Relaxed structures: MgCd3S2Se2

Films of MgCd3S2Se2 with (010) faces were cut to different thicknesses. Each has the bulk's composition, and bare surfaces. Indices refer to the conventional cell of the ordered crystal (Cm). On the hexagonal axes of the simpler crystal in which Mg and Cd aren't told apart, (010) is of the type {11-20}. The in-plane lattice was held at the bulk's, and all atoms relaxed.

MgCd3S2Se2 (Cm), relaxed in PBEsol (Quantum ESPRESSO):
{"group": "Cm", "cell": {"a": 13.899, "b": 4.188, "c": 7.23, "beta": 100.08}, "sites": [["Cd", "2a", 0.0052, 0, 0.9986], ["Cd", "2a", 0.0074, 0.5, 0.5057], ["Cd", "2a", 0.2448, 0.5, 0.2487], ["Mg", "2a", 0.2428, 0, 0.7464], ["S", "2a", 0.1895, 0, 0.0564], ["S", "2a", 0.192, 0.5, 0.5708], ["Se", "2a", 0.431, 0, 0.8105], ["Se", "2a", 0.4374, 0.5, 0.3129]]}

The (010) surface of MgCd3S2Se2 (Cm), 4.2 Å film, relaxed in PBEsol (Quantum ESPRESSO):
16
Lattice="7.2304 0.0003 0 -2.4335 13.6846 0 0 0 15.0936" pbc="T T F"
Se 1.411 1.031 6.199
Se 3.815 7.827 6.168
S 6.228 4.397 6.412
S 1.305 11.223 6.456
Mg 0.96 3.298 7.218
Cd 5.882 6.698 7.231
Cd 3.381 10.149 7.22
Cd 1.02 13.538 7.252
Cd 2.237 6.695 7.842
Cd 4.597 3.306 7.873
Mg -0.257 10.141 7.876
Cd 4.665 13.54 7.862
S 2.522 4.381 8.638
S 5.012 11.24 8.681
Se 5.031 0.985 8.925
Se 0.194 7.873 8.895

The (010) surface of MgCd3S2Se2 (Cm), 6.3 Å film, relaxed in PBEsol (Quantum ESPRESSO):
24
Lattice="7.2304 0.0003 0 -2.4335 13.6846 0 0 0 17.1873" pbc="T T F"
Se 1.168 0.935 6.254
Se 3.578 7.684 6.252
S 6.143 4.277 6.432
S 1.171 11.096 6.492
Mg 1.074 3.371 6.892
Cd 5.846 6.669 6.861
Cd 0.952 13.507 6.859
Cd 3.392 10.154 6.955
Cd 0.239 0.124 8.594
Se 4.959 0.954 8.594
Cd 5.012 3.595 8.594
S 2.526 4.323 8.594
Cd 2.619 6.897 8.594
Se 0.144 7.855 8.594
Mg 0.091 10.441 8.594
S 4.971 11.225 8.594
Cd 3.392 10.154 10.233
Mg 1.074 3.371 10.295
Cd 5.846 6.669 10.326
Cd 0.952 13.507 10.329
S 1.171 11.096 10.695
S 6.143 4.277 10.755
Se 1.168 0.935 10.934
Se 3.578 7.684 10.935

The (010) surface of MgCd3S2Se2 (Cm), 8.4 Å film, relaxed in PBEsol (Quantum ESPRESSO):
32
Lattice="7.2304 0.0003 0 -2.4335 13.6846 0 0 0 19.2809" pbc="T T F"
Se 1.215 0.947 6.141
Se 3.602 7.692 6.159
S 6.124 4.296 6.468
S 1.198 11.115 6.495
Cd 5.792 6.669 7.022
Cd 0.926 13.508 6.979
Mg 0.973 3.281 7.074
Cd 3.363 10.091 7.066
Cd 0.137 0.007 8.318
Cd 2.494 6.828 8.359
Cd 4.894 3.554 8.501
Mg 0.069 10.416 8.504
S 4.95 11.174 8.646
Se 4.928 0.918 8.715
S 2.455 4.302 8.686
Se 0.088 7.837 8.739
Se 1.305 0.995 10.542
S 6.167 4.332 10.635
Se 3.711 7.761 10.566
S 1.239 11.144 10.595
Mg 1.285 3.574 10.776
Cd 3.677 10.396 10.78
Cd 1.277 13.67 10.922
Cd -1.08 6.849 10.963
Cd 4.579 3.249 12.214
Mg -0.243 10.124 12.207
Cd 2.143 6.666 12.302
Cd 4.575 13.512 12.259
S 2.415 4.273 12.786
S 4.907 11.138 12.813
Se 4.819 0.85 13.122
Se -0.002 7.789 13.14

The (010) surface of MgCd3S2Se2 (Cm), 10.5 Å film, relaxed in PBEsol (Quantum ESPRESSO):
40
Lattice="7.2304 0.0003 0 -2.4335 13.6846 0 0 0 21.3746" pbc="T T F"
Se 1.139 0.919 6.185
Se 3.548 7.678 6.182
S 6.102 4.246 6.47
S 1.148 11.061 6.544
Cd 5.762 6.629 6.904
Cd 0.873 13.465 6.892
Mg 0.982 3.285 7.038
Cd 3.345 10.087 7.062
Cd 0.141 0.034 8.44
Cd 2.517 6.838 8.445
Se 4.902 0.915 8.573
Cd 4.92 3.549 8.566
S 2.473 4.299 8.649
Se 0.084 7.829 8.573
Mg 0.052 10.405 8.603
S 4.937 11.179 8.636
Se 1.233 0.98 10.687
Mg 1.305 3.582 10.687
S 6.16 4.3 10.687
Cd -1.103 6.832 10.687
Se 3.648 7.732 10.687
Cd 3.655 10.393 10.687
S 1.202 11.119 10.687
Cd 1.236 13.661 10.687
S 2.473 4.299 12.725
S 4.937 11.179 12.739
Se 4.902 0.915 12.801
Cd 4.92 3.549 12.809
Se 0.084 7.829 12.802
Mg 0.052 10.405 12.772
Cd 0.141 0.034 12.934
Cd 2.517 6.838 12.93
Mg 0.982 3.285 14.336
Cd 3.345 10.087 14.313
Cd 5.762 6.629 14.471
Cd 0.873 13.465 14.483
S 1.148 11.061 14.83
S 6.102 4.246 14.905
Se 1.139 0.919 15.19
Se 3.548 7.678 15.192
